Mg2Zn3S3O2 (P1)

Mg2Zn3S3O2 was built from Mg2Zn3O5 (C2; itself made from ZnO by substitution) by replacing 60% of the O by S in an ordered pattern.

Method
HSE06: hybrid DFT (our DFT code), gave the structure
r2SCAN: meta-GGA DFT (our DFT code), relaxed for itself
MACE-MPA-0+D3(BJ): machine-learned potential, relaxed for itself

Computing times, on virtual CPUs of a shared AMD EPYC server
Method | k-points | One run
HSE06 (our DFT code) | 4×4×3 | 1.8 min on 1 CPU
r2SCAN (our DFT code) | 7×7×6 | 3.7 min on 1 CPU
r2SCAN+D3(BJ)-ATM (our DFT code) | 7×7×6 | 1.7 min on 1 CPU
SCAN+rVV10 (VASP) | 7×7×6 | not given
r2SCANh (our DFT code) | 4×4×3 | 86 s on 2 CPUs
MACE-MPA-0+D3(BJ) | n/a | under 1 s on 1 CPU
One run is the wall time to compute the 10-atom cell from scratch, at fixed geometry with those k-points, plus any analysis of its bands, orbitals and charges, which differs between methods. Semilocal runs correct the energies, forces and stresses of HSE06 (our DFT code) and r2SCANh (our DFT code) for a coarse k-mesh, and a single run's time leaves them out.

The formation energy's elemental references include the S8 molecule. The HSE06 k-mesh is coarse, which can put its gap about 0.05 eV off.

Properties
Property | HSE06 | r2SCAN | MACE-MPA-0+D3(BJ)
Band gap (eV) | 3.01 | 2.40 | n/a
Formation energy (eV/atom) | −1.488 | −1.568 | −1.473
Volume per atom (Å³) | 16.64 | 16.49 | 16.47
Bulk modulus (GPa) | 89 | 91 | 79
Harmonic-mean electron mass (m_e) | n/a | 0.239 | n/a
Shear modulus (GPa) | 34 | 34 | 27

Local-orbital PBEsol in the program CP2K disagrees on the band gap, giving 1.59 eV.

Stability
At 0 K, PBEsol in our DFT code finds no imaginary vibration at the zone centre. Its HSE06 energy of mixing from Mg2Zn3O5 and Mg2Zn3S5 in the C2 structure is +34 meV/atom.

Structure
The crystal is triclinic (P1). Its primitive cell in POSCAR format:
Mg2Zn3S3O2
1.0
5.7059 -2.5527 0.0182
5.716 2.5749 0.0466
-5.6782 0.021 5.6512
S O Mg Zn
3 2 2 3
Direct
0.4382 0.352 0.6026
0.2545 0.1681 0.8057
0.8504 0.7632 0.2067
0.0525 0.9415 0.0032
0.6547 0.5504 0.3937
0.956 0.3504 0.2607
0.6858 0.9122 0.6965
0.2329 0.6297 0.1259
0.767 0.252 0.4925
0.3579 0.8305 0.9125

Mg has 2 O at 1.99 to 2.01 and 2 S at 2.43 to 2.47 Å.